Monoclinic PdPtTe2 from first principles

The starting structure is that of PdSe (P4_2/m), with half of the Pd replaced by Pt and Se replaced by Te in one ordered arrangement.

Structure relaxed by PBE in the program VASP. Also run on that structure: r2SCAN (GPAW). Relaxed separately: the machine-learned potential PET-OMat-S.

Computing times, on virtual CPUs of a shared server
Method | k-points | One run
PBE (VASP) | 5×5×5 | not given
r2SCAN (GPAW) | 5×5×5 | 11 min on 8 CPUs
PET-OMat-S | n/a | under 1 s on 1 CPU
One run is the wall time to compute the 16-atom cell from scratch, at fixed geometry with those k-points, plus any analysis of its bands, orbitals and charges, which differs between methods.

The density of states is a broadened average over interpolated bands, and can be 20% or more from the value at the Fermi level itself.

data_PdPtTe2
_symmetry_space_group_name_H-M 'Pm'
_symmetry_Int_Tables_number 6
_cell_length_a 7.269
_cell_length_b 7.474
_cell_length_c 7.285
_cell_angle_alpha 90
_cell_angle_beta 90.04
_cell_angle_gamma 90
loop_
_atom_site_label
_atom_site_fract_x
_atom_site_fract_y
_atom_site_fract_z
Pd1 0.5284 0.5 0.258
Pd2 0.4709 0.5 0.7412
Pd3 0.2619 0 0.4733
Pd4 0.5 0 0.9992
Te1 0.3059 0.2265 0.1941
Te2 0.1923 0.2728 0.6943
Te3 0.8067 0.2713 0.3063
Te4 0.694 0.2262 0.805
Pt1 0.743 0 0.5281
Pt2 0.9981 0.5 0.5008
Pt3 0.9998 0.2449 0

At 0 K, PET-OMat-S finds no imaginary vibration at the zone centre.

Property | Method and value
Formation energy (eV/atom) | PBE gives −0.282, PET-OMat-S gives −0.290
Bulk modulus (GPa) | PET-OMat-S gives 82
Density of states within 0.4 eV of E_F (states/eV per atom) | PBE gives 0.27, r2SCAN gives 0.19